Relaxed structures: Cd2Sn2PSb3

In Cd2Sn2PSb3, a fraction x of the Sn atoms was replaced by Ge. Every composition used one cell of 8 atoms with 2 of these sites, and the atoms and the lattice relaxed.

Cd2Sn2PSb3 (C2), relaxed in MS-PBEl (VASP):
{"group": "C2", "cell": {"a": 14.094, "b": 6.445, "c": 6.392, "beta": 116.07}, "sites": [["Cd", "4c", 0.1162, 0.9985, 0.8448], ["P", "2b", 0, 0.2388, 0.5], ["Sb", "2a", 0, 0.7286, 0], ["Sb", "4c", 0.2495, 0.7251, 0.7583], ["Sn", "4c", 0.1207, 0.4641, 0.3836]]}

Cd2SnGePSb3 (P1), relaxed in PBEsol (VASP):
8
Lattice="-3.1673 -6.8216 -0.0282 3.1448 -6.8114 -0.0195 0.0121 2.7281 5.611" pbc="T T T"
Sb 1.356 -6.82 0.076
Cd 0.004 -11.653 0.849
Sb 1.507 -2.669 1.367
Ge -0.254 -7.395 2.129
P -1.593 -5.545 2.749
Sn -0.223 -3.494 3.424
Sb 1.321 -8.122 4.132
Cd -0.003 0.718 4.725

Cd2SnGePSb3 (P1), relaxed in MS-PBEl (VASP):
8
Lattice="-3.198 -6.8806 -0.0326 3.1709 -6.8682 -0.0271 0.0102 2.756 5.6648" pbc="T T T"
Sb 1.353 -6.885 0.063
Cd -0.027 -11.751 0.816
Sb 1.532 -2.677 1.395
Ge -0.244 -7.446 2.154
P -1.611 -5.593 2.76
Sn -0.231 -3.523 3.444
Sb 1.341 -8.189 4.162
Cd -0.005 0.72 4.796

Cd2Ge2PSb3 (C2), relaxed in MS-PBEl (VASP):
{"group": "C2", "cell": {"a": 13.328, "b": 6.327, "c": 6.184, "beta": 116.25}, "sites": [["Cd", "4c", 0.1163, 0.0012, 0.8443], ["Ge", "4c", 0.119, 0.4627, 0.3828], ["P", "2b", 0, 0.2617, 0.5], ["Sb", "2a", 0, 0.7061, 0], ["Sb", "4c", 0.2491, 0.7234, 0.7347]]}
